Relaxed structures: In5GaP6

In In5GaP6, every Ga atom was replaced by B or Al. Each began in the structure of In5GaP6, and the atoms and the lattice relaxed within its symmetry.

In5GaP6 (C2/m), unstable to distortion according to a learned potential, relaxed in GAM (VASP):
{"group": "C2/m", "cell": {"a": 20.322, "b": 3.908, "c": 7.181, "beta": 110.26}, "sites": [["Ga", "2d", 0, 0.5, 0.5], ["In", "2a", 0, 0, 0], ["In", "4i", 0.1671, 0, 0.8526], ["In", "4i", 0.1685, 0.5, 0.3656], ["P", "4i", 0.0758, 0.5, 0.8293], ["P", "4i", 0.0805, 0, 0.356], ["P", "4i", 0.2477, 0, 0.2451]]}

In5GaP6 (C2/m), unstable to distortion according to a learned potential, relaxed in r2SCAN (VASP):
{"group": "C2/m", "cell": {"a": 19.943, "b": 3.827, "c": 6.867, "beta": 109.41}, "sites": [["Ga", "2d", 0, 0.5, 0.5], ["In", "2a", 0, 0, 0], ["In", "4i", 0.1658, 0, 0.8362], ["In", "4i", 0.1685, 0.5, 0.3572], ["P", "4i", 0.0745, 0.5, 0.8499], ["P", "4i", 0.0805, 0, 0.3875], ["P", "4i", 0.2453, 0, 0.2419]]}

In5AlP6 (C2/m), unstable to distortion according to a learned potential, relaxed in GAM (VASP) (doubtful: this method may have relaxed the cell to another structure than the given one):
{"group": "C2/m", "cell": {"a": 19.895, "b": 3.84, "c": 7.09, "beta": 107.5}, "sites": [["Al", "2d", 0, 0.5, 0.5], ["In", "2a", 0, 0, 0], ["In", "4i", 0.1654, 0.5, 0.3765], ["In", "4i", 0.1693, 0, 0.8614], ["P", "4i", 0.0693, 0, 0.3654], ["P", "4i", 0.0772, 0.5, 0.8308], ["P", "4i", 0.245, 0, 0.2494]]}

In5AlP6 (C2/m), unstable to distortion according to a learned potential, relaxed in r2SCAN (VASP) (doubtful: this method may have relaxed the cell to another structure than the given one):
{"group": "C2/m", "cell": {"a": 19.767, "b": 3.797, "c": 6.921, "beta": 108.14}, "sites": [["Al", "2d", 0, 0.5, 0.5], ["In", "2a", 0, 0, 0], ["In", "4i", 0.1663, 0.5, 0.3628], ["In", "4i", 0.1687, 0, 0.8504], ["P", "4i", 0.0731, 0, 0.3797], ["P", "4i", 0.0767, 0.5, 0.8479], ["P", "4i", 0.2462, 0, 0.2483]]}
